Relaxed structures: MgPdGa

In MgPdGa, every Pd atom was replaced by Ni, Zn or Pt. Each began in the structure of MgPdGa, and the atoms and the lattice relaxed within its symmetry.

MgPdGa (I4mm), relaxed in PBEsol (VASP):
{"group": "I4mm", "cell": {"a": 3.257, "c": 8.894}, "sites": [["Ga", "2a", 0, 0, 0.3147], ["Mg", "2a", 0, 0, 0.9992], ["Pd", "2a", 0, 0, 0.6722]]}

MgPdGa (I4mm), relaxed in MS0 (VASP):
{"group": "I4mm", "cell": {"a": 3.256, "c": 8.87}, "sites": [["Ga", "2a", 0, 0, 0.3134], ["Mg", "2a", 0, 0, 0.999], ["Pd", "2a", 0, 0, 0.6736]]}

MgPdGa (I4mm), relaxed in WC (SIESTA):
{"group": "I4mm", "cell": {"a": 3.273, "c": 8.967}, "sites": [["Ga", "2a", 0, 0, 0.3146], ["Mg", "2a", 0, 0, 0.9999], ["Pd", "2a", 0, 0, 0.6715]]}

MgNiGa (I4mm), relaxed in r2SCAN (VASP):
{"group": "I4mm", "cell": {"a": 3.078, "c": 9.102}, "sites": [["Ga", "2a", 0, 0, 0.303], ["Mg", "2a", 0, 0, 0.0029], ["Ni", "2a", 0, 0, 0.6801]]}

MgNiGa (I4mm), relaxed in MS0 (VASP):
{"group": "I4mm", "cell": {"a": 3.077, "c": 9.083}, "sites": [["Ga", "2a", 0, 0, 0.3016], ["Mg", "2a", 0, 0, 0.003], ["Ni", "2a", 0, 0, 0.6814]]}

MgZnGa (I4mm), unstable to distortion according to a learned potential, relaxed in PBEsol (VASP):
{"group": "I4mm", "cell": {"a": 3.447, "c": 8.877}, "sites": [["Ga", "2a", 0, 0, 0.3162], ["Mg", "2a", 0, 0, 0.9964], ["Zn", "2a", 0, 0, 0.6733]]}

MgZnGa (I4mm), unstable to distortion according to a learned potential, relaxed in r2SCAN (VASP):
{"group": "I4mm", "cell": {"a": 3.49, "c": 8.687}, "sites": [["Ga", "2a", 0, 0, 0.318], ["Mg", "2a", 0, 0, 0.9956], ["Zn", "2a", 0, 0, 0.6724]]}

MgZnGa (I4mm), unstable to distortion according to a learned potential, relaxed in MS0 (VASP) (doubtful: it relaxed to a cell whose proportions differ from the given one's by over 8%):
{"group": "I4mm", "cell": {"a": 3.324, "c": 9.51}, "sites": [["Ga", "2a", 0, 0, 0.3141], ["Mg", "2a", 0, 0, 0.9978], ["Zn", "2a", 0, 0, 0.6741]]}

MgZnGa (I4mm), unstable to distortion according to a learned potential, relaxed in WC (SIESTA):
{"group": "I4mm", "cell": {"a": 3.451, "c": 8.847}, "sites": [["Ga", "2a", 0, 0, 0.3165], ["Mg", "2a", 0, 0, 0.9967], ["Zn", "2a", 0, 0, 0.6728]]}

MgPtGa (I4mm), relaxed in PBEsol (VASP):
{"group": "I4mm", "cell": {"a": 3.314, "c": 8.541}, "sites": [["Ga", "2a", 0, 0, 0.3181], ["Mg", "2a", 0, 0, 0.9985], ["Pt", "2a", 0, 0, 0.6694]]}

MgPtGa (I4mm), relaxed in MS0 (VASP):
{"group": "I4mm", "cell": {"a": 3.297, "c": 8.563}, "sites": [["Ga", "2a", 0, 0, 0.3164], ["Mg", "2a", 0, 0, 0.9986], ["Pt", "2a", 0, 0, 0.671]]}

MgNiGa (I4mm), held on the lattice of MgPdGa, relaxed in PBEsol (VASP):
{"group": "I4mm", "cell": {"a": 3.257, "c": 8.894}, "sites": [["Ga", "2a", 0, 0, 0.3017], ["Mg", "2a", 0, 0, 0.9994], ["Ni", "2a", 0, 0, 0.6849]]}

MgNiGa (I4mm), held on the lattice of MgPdGa, relaxed in r2SCAN (VASP):
{"group": "I4mm", "cell": {"a": 3.268, "c": 8.905}, "sites": [["Ga", "2a", 0, 0, 0.3021], ["Mg", "2a", 0, 0, 0.9992], ["Ni", "2a", 0, 0, 0.6847]]}

MgNiGa (I4mm), held on the lattice of MgPdGa, relaxed in MS0 (VASP):
{"group": "I4mm", "cell": {"a": 3.256, "c": 8.867}, "sites": [["Ga", "2a", 0, 0, 0.2995], ["Mg", "2a", 0, 0, 0.9989], ["Ni", "2a", 0, 0, 0.6876]]}
